Relaxed structures: HfSnPtSe6

One point defect at a time was put into HfSnPtSe6: Se vacancy (site 4 of 6); Hf-on-Pt antisite. The perfect cell has 36 atoms. Its lattice was held, and the atoms relaxed.

A neutral Se vacancy (site 4 of 6) in HfSnPtSe6 (P3m1), 36-atom cell, spin-polarized, relaxed in PBE+D3(BJ) (VASP):
{"group": "P3m1", "cell": {"a": 7.531, "c": 17.104}, "sites": [["Hf", "1b", "1/3", "2/3", 0.3441], ["Hf", "3d", 0.3421, 0.171, 0.3415], ["Pt", "1b", "1/3", "2/3", 0.6642], ["Pt", "3d", 0.3331, 0.1665, 0.6669], ["Se", "1a", 0, 0, 0.0852], ["Se", "1a", 0, 0, 0.7422], ["Se", "1c", "2/3", "1/3", 0.2495], ["Se", "1c", "2/3", "1/3", 0.5922], ["Se", "1c", "2/3", "1/3", 0.8956], ["Se", "3d", 0.0011, 0.5005, 0.0849], ["Se", "3d", 0.0024, 0.5012, 0.7409], ["Se", "3d", 0.1642, 0.3285, 0.5908], ["Se", "3d", 0.1649, 0.3299, 0.254], ["Se", "3d", 0.1666, 0.3332, 0.8955], ["Se", "3d", 0.5017, 0.0034, 0.4354], ["Sn", "1b", "1/3", "2/3", 0.9899], ["Sn", "3d", 0.3331, 0.1665, 0.9905]]}

A neutral Hf-on-Pt antisite in HfSnPtSe6 (P3m1), 36-atom cell, relaxed in PBE+D3(BJ) (VASP):
36
Lattice="7.5314 0 0 -3.7657 6.5224 0 0 0 17.1043" pbc="T T T"
Se -0.001 2.144 1.504
Se 3.786 2.17 1.503
Se -1.893 5.445 1.492
Se 1.917 5.459 1.51
Se 0.017 4.362 4.242
Se 1.87 1.094 4.278
Se 5.663 1.084 4.263
Se 3.76 4.377 4.266
Hf -0.001 0.01 5.837
Hf 3.768 0.013 5.811
Hf -1.878 3.274 5.793
Hf 1.888 3.275 5.824
Se 3.793 2.19 7.324
Se -0.011 2.198 7.391
Se -1.877 5.43 7.383
Se 1.869 5.446 7.411
Se 1.965 1.156 9.887
Se 3.653 4.261 10.032
Se 5.537 1.125 10.117
Se -0.092 4.344 10.137
Hf 0.245 0.014 11.422
Pt 1.783 3.232 11.404
Pt 5.547 3.284 11.434
Pt -0.084 6.52 11.418
Se 3.674 2.173 12.703
Se 1.777 5.396 12.718
Se -0.116 2.261 12.824
Se -1.811 5.365 12.956
Se 1.902 1.11 15.379
Se 5.626 1.084 15.356
Se 0.049 4.341 15.425
Se 3.753 4.322 15.368
Sn -1.864 3.264 16.989
Sn 1.888 3.263 17.044
Sn -3.76 6.521 16.953
Sn 0.009 6.512 17.009
